Relaxed structures: Sb4Se3Te3

In a sheet of Sb4Se3Te3, one Sb atom in 8 (site 2 of 4) was replaced by Si, Ge or Pb. All runs used one cell of 20 atoms, in which the atoms and the in-plane lattice relaxed.

Si substituting for Sb (site 2 of 4) in a sheet of Sb4Se3Te3, 1 in 8, spin-polarized, relaxed in r2SCAN (VASP):
20
Lattice="-7.1944 -4.1357 0 7.1944 -4.1357 0 0 0 20.1668" pbc="T T F"
Te 1.195 -2.068 6.495
Te 1.025 -6.204 6.671
Te -2.321 -4.291 6.678
Te 4.873 -3.98 6.678
Sb -4.794 -4.124 8.222
Sb 2.4 -4.148 8.222
Sb -1.22 -2.068 8.267
Si -1.241 -6.204 8.5
Se -0.121 -8.094 9.998
Se -3.349 -6.204 9.997
Se -0.121 -4.313 9.998
Se -3.576 -2.068 10.09
Sb -2.329 -4.168 11.813
Sb 4.866 -4.104 11.813
Sb 1.145 -6.204 11.922
Sb 1.151 -2.068 11.991
Se -1.174 -6.204 13.39
Se -1.13 -2.068 13.356
Te -4.835 -4.163 13.654
Te 2.359 -4.108 13.654

Si substituting for Sb (site 2 of 4) in a sheet of Sb4Se3Te3, 1 in 8, spin-polarized, relaxed in PBEsol (VASP):
20
Lattice="-7.0762 -4.0885 0 7.0762 -4.0885 0 0 0 20.1668" pbc="T T F"
Te 1.189 -2.044 6.532
Te 0.968 -6.133 6.703
Te -2.251 -4.277 6.696
Te 4.825 -3.9 6.696
Sb -4.713 -4.088 8.294
Sb 2.363 -4.089 8.294
Sb -1.18 -2.044 8.287
Si -1.19 -6.133 8.447
Se -0.086 -8.037 9.99
Se -3.357 -6.133 10.008
Se -0.086 -4.228 9.99
Se -3.534 -2.044 10.115
Sb -2.32 -4.107 11.845
Sb 4.756 -4.071 11.845
Sb 1.141 -2.044 11.849
Sb 1.127 -6.133 11.867
Se -1.132 -2.044 13.339
Se -1.171 -6.133 13.405
Te -4.749 -4.111 13.605
Te 2.327 -4.066 13.605

Ge substituting for Sb (site 2 of 4) in a sheet of Sb4Se3Te3, 1 in 8, relaxed in r2SCAN (VASP):
20
Lattice="-7.1197 -4.1153 0 7.1197 -4.1153 0 0 0 20.1668" pbc="T T F"
Te 1.191 -2.058 6.502
Te 1.112 -6.173 6.56
Te -2.339 -4.171 6.553
Te 4.78 -4.059 6.553
Ge -1.208 -6.173 8.191
Sb -4.738 -4.115 8.253
Sb 2.381 -4.116 8.253
Sb -1.193 -2.058 8.275
Se -0.019 -8.213 10.107
Se -3.527 -6.173 10.096
Se -0.019 -4.133 10.107
Se -3.549 -2.058 10.102
Sb -2.328 -4.116 11.893
Sb 4.792 -4.114 11.893
Sb 1.158 -2.058 11.866
Sb 1.146 -6.173 11.978
Se -1.171 -6.173 13.433
Se -1.157 -2.058 13.4
Te -4.776 -4.13 13.699
Te 2.343 -4.101 13.699

Ge substituting for Sb (site 2 of 4) in a sheet of Sb4Se3Te3, 1 in 8, relaxed in PBEsol (VASP):
20
Lattice="-7.0526 -4.0773 0 7.0526 -4.0773 0 0 0 20.1668" pbc="T T F"
Te 1.19 -2.039 6.528
Te 1.083 -6.116 6.602
Te -2.306 -4.161 6.591
Te 4.747 -3.994 6.591
Ge -1.184 -6.116 8.284
Sb -4.692 -4.074 8.292
Sb 2.36 -4.081 8.292
Sb -1.182 -2.039 8.266
Se -0.023 -8.116 10.075
Se -3.478 -6.116 10.085
Se -0.023 -4.116 10.075
Se -3.523 -2.039 10.11
Sb 1.146 -2.039 11.838
Sb 1.133 -6.116 11.894
Sb -2.317 -4.084 11.892
Sb 4.736 -4.071 11.892
Se -1.159 -6.116 13.418
Se -1.148 -2.039 13.386
Te -4.732 -4.092 13.651
Te 2.32 -4.063 13.651

Pb substituting for Sb (site 2 of 4) in a sheet of Sb4Se3Te3, 1 in 8, spin-polarized, relaxed in r2SCAN (VASP):
20
Lattice="-7.2265 -4.1727 0 7.2265 -4.1727 0 0 0 20.1668" pbc="T T F"
Te 1.281 -6.259 6.484
Te 4.783 -4.248 6.485
Te -2.443 -4.097 6.485
Te 1.215 -2.086 6.502
Sb -4.788 -4.153 8.2
Sb 2.438 -4.193 8.2
Pb -1.213 -6.259 8.332
Sb -1.235 -2.086 8.265
Se -0.012 -4.146 10.141
Se -3.581 -2.086 10.09
Se -0.012 -0.027 10.141
Se 3.602 -2.086 10.151
Sb -2.361 -4.177 11.858
Sb 4.866 -4.169 11.858
Sb 1.15 -6.259 11.978
Sb 1.152 -2.086 12.037
Se -1.183 -6.259 13.395
Se -1.217 -2.086 13.404
Te 2.391 -4.197 13.702
Te -4.835 -4.149 13.702

Pb substituting for Sb (site 2 of 4) in a sheet of Sb4Se3Te3, 1 in 8, spin-polarized, relaxed in PBEsol (VASP):
20
Lattice="-7.1321 -4.1301 0 7.1321 -4.1301 0 0 0 20.1668" pbc="T T F"
Te 1.285 -6.195 6.517
Te 4.706 -4.215 6.501
Te -2.426 -4.045 6.501
Te 1.206 -2.065 6.545
Pb -1.202 -6.195 8.283
Sb -4.738 -4.113 8.285
Sb 2.394 -4.147 8.285
Sb -1.208 -2.065 8.268
Se 0.015 -4.105 10.12
Se -3.559 -2.065 10.106
Se 3.536 -2.065 10.145
Se 0.015 -0.025 10.12
Sb 1.149 -6.195 11.893
Sb -2.343 -4.133 11.88
Sb 4.789 -4.127 11.88
Sb 1.149 -2.065 11.975
Se -1.174 -6.195 13.385
Se -1.219 -2.065 13.401
Te 2.379 -4.163 13.661
Te -4.754 -4.097 13.661
